Relaxed structures: TlNaNiF4

In TlNaNiF4, every Na atom was replaced by Li, Rb or Ag. Each began in the structure of TlNaNiF4, and the atoms and the lattice relaxed within its symmetry.

TlAgNiF4 (I4mm), held on the lattice of TlNaNiF4, spin-polarized, relaxed in PBEsol (VASP):
{"group": "I4mm", "cell": {"a": 3.979, "c": 12.824}, "sites": [["Ag", "2a", 0, 0, 0.3541], ["F", "2a", 0, 0, 0.1608], ["F", "2a", 0, 0, 0.8484], ["F", "4b", 0, 0.5, 0.4902], ["Ni", "2a", 0, 0, 0.0016], ["Tl", "2a", 0, 0, 0.6548]]}
